Relaxed structures: Ge2Sn3Si3

Hydrostatic pressure was applied to Ge2Sn3Si3. The atoms and the lattice relaxed at each pressure.

Ge2Sn3Si3 (R3m), at 0.5 GPa, relaxed in PBEsol:
{"group": "R3m", "cell": {"a": 4.176, "c": 40.878}, "sites": [["Ge", "3a", 0, 0, 0.0593], ["Ge", "3a", 0, 0, 0.5658], ["Si", "3a", 0, 0, 0.376], ["Si", "3a", 0, 0, 0.624], ["Si", "3a", 0, 0, 0.8126], ["Sn", "3a", 0, 0, 0.1241], ["Sn", "3a", 0, 0, 0.3126], ["Sn", "3a", 0, 0, 0.8757]]}

Ge2Sn3Si3 (R3m), at 1 GPa, relaxed in PBEsol:
{"group": "R3m", "cell": {"a": 4.166, "c": 40.776}, "sites": [["Ge", "3a", 0, 0, 0.4342], ["Ge", "3a", 0, 0, 0.9407], ["Si", "3a", 0, 0, 0.1875], ["Si", "3a", 0, 0, 0.376], ["Si", "3a", 0, 0, 0.6239], ["Sn", "3a", 0, 0, 0.1244], ["Sn", "3a", 0, 0, 0.6874], ["Sn", "3a", 0, 0, 0.8759]]}

Ge2Sn3Si3 (R3m), at 1.5 GPa, relaxed in PBEsol:
{"group": "R3m", "cell": {"a": 4.155, "c": 40.678}, "sites": [["Ge", "3a", 0, 0, 0.4342], ["Ge", "3a", 0, 0, 0.9407], ["Si", "3a", 0, 0, 0.1875], ["Si", "3a", 0, 0, 0.376], ["Si", "3a", 0, 0, 0.6239], ["Sn", "3a", 0, 0, 0.1244], ["Sn", "3a", 0, 0, 0.6874], ["Sn", "3a", 0, 0, 0.876]]}

Ge2Sn3Si3 (R3m), at 2 GPa, relaxed in PBEsol:
{"group": "R3m", "cell": {"a": 4.145, "c": 40.584}, "sites": [["Ge", "3a", 0, 0, 0.0592], ["Ge", "3a", 0, 0, 0.5658], ["Si", "3a", 0, 0, 0.3762], ["Si", "3a", 0, 0, 0.6241], ["Si", "3a", 0, 0, 0.8125], ["Sn", "3a", 0, 0, 0.124], ["Sn", "3a", 0, 0, 0.3127], ["Sn", "3a", 0, 0, 0.8756]]}
